Relaxed structures: EuCd2Sb2

Films of EuCd2Sb2 were cut with (0001) or (10-11) faces. Each has the bulk's composition, and bare surfaces. The in-plane lattice was held at the bulk's, and all atoms relaxed.

The (10-11) surface of EuCd2Sb2 (P-3m1), 10.7 Å film, spin-polarized, relaxed in PBEsol:
15
Lattice="4.6935 0 0 -2.3468 8.4835 0 0 0 22.3003" pbc="T T F"
Sb 2.347 8.3 7.129
Cd 0 6.808 7.231
Eu 2.347 1.903 7.744
Sb 0 4.082 7.728
Cd 2.347 5.349 8.736
Cd 0 0.22 9.971
Sb 2.347 1.627 10.867
Eu 0 3.895 11.15
Sb 2.347 6.164 11.434
Cd 0 7.571 12.33
Cd 2.347 2.441 13.564
Sb 0 3.709 14.572
Eu 2.347 5.888 14.556
Cd 0 0.983 15.069
Sb 0 7.974 15.171

The (10-11) surface of EuCd2Sb2 (P-3m1), 10.7 Å film, spin-polarized, relaxed in r2SCAN:
15
Lattice="4.7421 0 0 -2.371 8.7114 0 0 0 22.3003" pbc="T T F"
Cd 0 7.037 7.111
Sb 2.371 8.542 7.088
Eu 2.371 2.021 7.657
Sb 0 4.303 7.684
Cd 2.371 5.562 8.718
Cd 0 0.207 9.957
Sb 2.371 1.648 10.848
Eu 0 4 11.15
Sb 2.371 6.352 11.452
Cd 0 7.793 12.343
Cd 2.371 2.438 13.582
Sb 0 3.697 14.616
Eu 2.371 5.979 14.643
Cd 0 0.963 15.189
Sb 0 8.169 15.213
